Relaxed structures: SrMgZnN2

In SrMgZnN2, every Sr atom was replaced by Ca or Pb. Each began in the structure of SrMgZnN2, and the atoms and the lattice relaxed within its symmetry.

SrMgZnN2 (P2/c), relaxed in PBE (VASP):
{"group": "P2/c", "cell": {"a": 6.344, "b": 7.201, "c": 6.234, "beta": 90.13}, "sites": [["Mg", "4g", 0.1268, 0.1293, 0.0807], ["N", "4g", 0.2192, 0.1244, 0.4159], ["N", "4g", 0.2266, 0.3755, 0.9167], ["Sr", "2f", 0.5, 0.1277, 0.75], ["Sr", "2f", 0.5, 0.3777, 0.25], ["Zn", "4g", 0.1335, 0.3782, 0.5852]]}

CaMgZnN2 (P2/c), held on the lattice of SrMgZnN2, relaxed in PBE (VASP):
{"group": "P2/c", "cell": {"a": 6.344, "b": 7.201, "c": 6.234, "beta": 90.13}, "sites": [["Ca", "2f", 0.5, 0.1286, 0.75], ["Ca", "2f", 0.5, 0.378, 0.25], ["Mg", "4g", 0.1331, 0.1316, 0.0792], ["N", "4g", 0.2257, 0.1259, 0.4172], ["N", "4g", 0.2455, 0.3762, 0.9157], ["Zn", "4g", 0.1496, 0.3801, 0.5862]]}
